Relaxed structures: Li2MgSi2O6

Hydrostatic pressure was applied to Li2MgSi2O6. The atoms and the lattice relaxed at each pressure.

Li2MgSi2O6 (R-3), unstable to distortion according to a learned potential, relaxed in PBE (VASP):
{"group": "R-3", "cell": {"a": 5.061, "c": 15.654}, "sites": [["Li", "6c", 0, 0, 0.1927], ["Mg", "3a", 0, 0, 0], ["O", "18f", 0.0131, 0.6928, 0.5885], ["Si", "6c", 0, 0, 0.4014]]}

Li2MgSi2O6 (R-3), at 3 GPa, relaxed in PBE (VASP):
{"group": "R-3", "cell": {"a": 4.991, "c": 15.149}, "sites": [["Li", "6c", 0, 0, 0.1873], ["Mg", "3a", 0, 0, 0], ["O", "18f", 0.007, 0.6863, 0.5886], ["Si", "6c", 0, 0, 0.3967]]}

Li2MgSi2O6 (R-3), at 6 GPa, relaxed in PBE (VASP):
{"group": "R-3", "cell": {"a": 4.751, "c": 14.533}, "sites": [["Li", "6c", 0, 0, 0.1705], ["Mg", "3a", 0, 0, 0], ["O", "18f", 0.0081, 0.3678, 0.9315], ["Si", "6c", 0, 0, 0.3425]]}

Li2MgSi2O6 (R-3), at 9 GPa, relaxed in PBE (VASP):
{"group": "R-3", "cell": {"a": 4.729, "c": 14.339}, "sites": [["Li", "6c", 0, 0, 0.1697], ["Mg", "3a", 0, 0, 0], ["O", "18f", 0.0081, 0.3671, 0.9306], ["Si", "6c", 0, 0, 0.3426]]}

Li2MgSi2O6 (R-3), at 12 GPa, relaxed in PBE (VASP):
{"group": "R-3", "cell": {"a": 4.708, "c": 14.175}, "sites": [["Li", "6c", 0, 0, 0.1691], ["Mg", "3a", 0, 0, 0], ["O", "18f", 0.0082, 0.6414, 0.9299], ["Si", "6c", 0, 0, 0.3428]]}
